Orthorhombic YZr2Ni3Al3 from first principles

This crystal was modelled from YZr2Ni3Al3 (Amm2; itself made from ZrNiAl by substitution) by rearranging the Y and Zr atoms into a pattern of space group Imm2.

Structure relaxed by PBE in the program VASP. Relaxed separately: the machine-learned potential PET-OMat-S.

Computing times, on virtual CPUs of a shared server
Method | k-points | One run
PBE (VASP) | 5×5×5 | 2.3 min on 6 CPUs
PET-OMat-S | n/a | under 1 s on 1 CPU
One run is the wall time to compute the 18-atom cell from scratch, at fixed geometry with those k-points, plus any analysis of its bands, orbitals and charges, which differs between methods.

The density of states is a broadened average over interpolated bands, and can be 20% or more from the value at the Fermi level itself. The properties listed below are for a state with no moment on Ni. The k-mesh alone can make changes of about 3% in the density of states, so its trend here is hardly resolved.

The crystal is orthorhombic (Imm2). Its primitive cell in extended XYZ format, in Å:
18
Lattice="0 0 6.9918 -7.1303 0 0 3.5652 -6.0448 3.4959" pbc="T T T"
Al -0.083 0 1.724
Al -3.482 0 1.724
Al -3.598 -1.468 6.103
Al 0.033 -1.468 6.103
Al -0.033 -4.577 9.599
Al -3.533 -4.577 9.599
Ni -5.348 0 6.986
Ni -1.783 0 6.918
Ni -0.036 -1.969 3.499
Ni -3.529 -1.969 3.499
Ni -3.602 -4.076 6.995
Ni 0.036 -4.076 6.995
Zr -5.348 0 4.089
Zr -1.783 0 4.107
Zr 1.783 -3.529 4.905
Zr -1.783 -2.516 8.401
Y -1.783 -3.562 4.961
Y -5.348 -2.482 1.465

Formation energy (eV/atom): PBE gives −0.630, PET-OMat-S gives −0.623
Volume per atom (Å³): PBE gives 16.74, PET-OMat-S gives 16.66
Bulk modulus (GPa): PET-OMat-S gives 116
Density of states within 0.4 eV of E_F (states/eV per atom): PBE gives 0.59

It has no band gap in PBE, and the states at the Fermi level are mainly Ni d and Zr d.

At 0 K, PET-OMat-S finds no imaginary vibration in a supercell of 36 atoms. In PBE another ordering, of space group Ima2, lies 15 meV/atom lower.